Relaxed structures: V2Ru3Zn

In V2Ru3Zn, every Zn atom was replaced by Cu or In. Each began in the structure of V2Ru3Zn, and the atoms and the lattice relaxed within its symmetry.

V2Ru3Zn (P4/mmm), relaxed in AM05 (VASP):
{"group": "P4/mmm", "cell": {"a": 2.972, "c": 8.907}, "sites": [["Ru", "1c", 0.5, 0.5, 0], ["Ru", "2h", 0.5, 0.5, 0.3224], ["V", "2g", 0, 0, 0.1733], ["Zn", "1b", 0, 0, 0.5]]}

V2Ru3Zn (P4/mmm), relaxed in r2SCAN+rVV10 (VASP):
{"group": "P4/mmm", "cell": {"a": 2.99, "c": 8.942}, "sites": [["Ru", "1c", 0.5, 0.5, 0], ["Ru", "2h", 0.5, 0.5, 0.3224], ["V", "2g", 0, 0, 0.1743], ["Zn", "1b", 0, 0, 0.5]]}

V2Ru3Zn (P4/mmm), relaxed in OFR2 (VASP):
{"group": "P4/mmm", "cell": {"a": 2.985, "c": 8.924}, "sites": [["Ru", "1c", 0.5, 0.5, 0], ["Ru", "2h", 0.5, 0.5, 0.3225], ["V", "2g", 0, 0, 0.1742], ["Zn", "1b", 0, 0, 0.5]]}

V2Ru3Zn (P4/mmm), relaxed in rev-vdW-DF2 (CP2K):
{"group": "P4/mmm", "cell": {"a": 2.998, "c": 9.004}, "sites": [["Ru", "1c", 0.5, 0.5, 0], ["Ru", "2h", 0.5, 0.5, 0.3208], ["V", "2g", 0, 0, 0.173], ["Zn", "1b", 0, 0, 0.5]]}

V2Ru3Cu (P4/mmm), relaxed in PBEsol (our DFT code):
{"group": "P4/mmm", "cell": {"a": 2.997, "c": 8.622}, "sites": [["Cu", "1b", 0, 0, 0.5], ["Ru", "1c", 0.5, 0.5, 0], ["Ru", "2h", 0.5, 0.5, 0.3309], ["V", "2g", 0, 0, 0.1798]]}

V2Ru3Cu (P4/mmm), relaxed in AM05 (VASP):
{"group": "P4/mmm", "cell": {"a": 2.992, "c": 8.616}, "sites": [["Cu", "1b", 0, 0, 0.5], ["Ru", "1c", 0.5, 0.5, 0], ["Ru", "2h", 0.5, 0.5, 0.331], ["V", "2g", 0, 0, 0.1795]]}

V2Ru3Cu (P4/mmm), relaxed in r2SCAN+rVV10 (VASP):
{"group": "P4/mmm", "cell": {"a": 3.008, "c": 8.66}, "sites": [["Cu", "1b", 0, 0, 0.5], ["Ru", "1c", 0.5, 0.5, 0], ["Ru", "2h", 0.5, 0.5, 0.3307], ["V", "2g", 0, 0, 0.18]]}

V2Ru3Cu (P4/mmm), relaxed in OFR2 (VASP):
{"group": "P4/mmm", "cell": {"a": 3.004, "c": 8.64}, "sites": [["Cu", "1b", 0, 0, 0.5], ["Ru", "1c", 0.5, 0.5, 0], ["Ru", "2h", 0.5, 0.5, 0.3309], ["V", "2g", 0, 0, 0.1799]]}

V2Ru3Cu (P4/mmm), relaxed in HSE06 (our DFT code):
{"group": "P4/mmm", "cell": {"a": 2.992, "c": 8.705}, "sites": [["Cu", "1b", 0, 0, 0.5], ["Ru", "1c", 0.5, 0.5, 0], ["Ru", "2h", 0.5, 0.5, 0.326], ["V", "2g", 0, 0, 0.1791]]}

V2Ru3In (P4/mmm), relaxed in AM05 (VASP):
{"group": "P4/mmm", "cell": {"a": 2.982, "c": 9.534}, "sites": [["In", "1b", 0, 0, 0.5], ["Ru", "1c", 0.5, 0.5, 0], ["Ru", "2h", 0.5, 0.5, 0.3002], ["V", "2g", 0, 0, 0.157]]}

V2Ru3In (P4/mmm), relaxed in r2SCAN+rVV10 (VASP):
{"group": "P4/mmm", "cell": {"a": 3.003, "c": 9.582}, "sites": [["In", "1b", 0, 0, 0.5], ["Ru", "1c", 0.5, 0.5, 0], ["Ru", "2h", 0.5, 0.5, 0.299], ["V", "2g", 0, 0, 0.1586]]}

V2Ru3In (P4/mmm), relaxed in OFR2 (VASP):
{"group": "P4/mmm", "cell": {"a": 2.993, "c": 9.589}, "sites": [["In", "1b", 0, 0, 0.5], ["Ru", "1c", 0.5, 0.5, 0], ["Ru", "2h", 0.5, 0.5, 0.2988], ["V", "2g", 0, 0, 0.1583]]}

V2Ru3In (P4/mmm), relaxed in HSE06 (our DFT code):
{"group": "P4/mmm", "cell": {"a": 2.998, "c": 9.629}, "sites": [["In", "1b", 0, 0, 0.5], ["Ru", "1c", 0.5, 0.5, 0], ["Ru", "2h", 0.5, 0.5, 0.2916], ["V", "2g", 0, 0, 0.1603]]}

V2Ru3In (P4/mmm), relaxed in rev-vdW-DF2 (CP2K):
{"group": "P4/mmm", "cell": {"a": 3.005, "c": 9.698}, "sites": [["In", "1b", 0, 0, 0.5], ["Ru", "1c", 0.5, 0.5, 0], ["Ru", "2h", 0.5, 0.5, 0.2965], ["V", "2g", 0, 0, 0.1568]]}
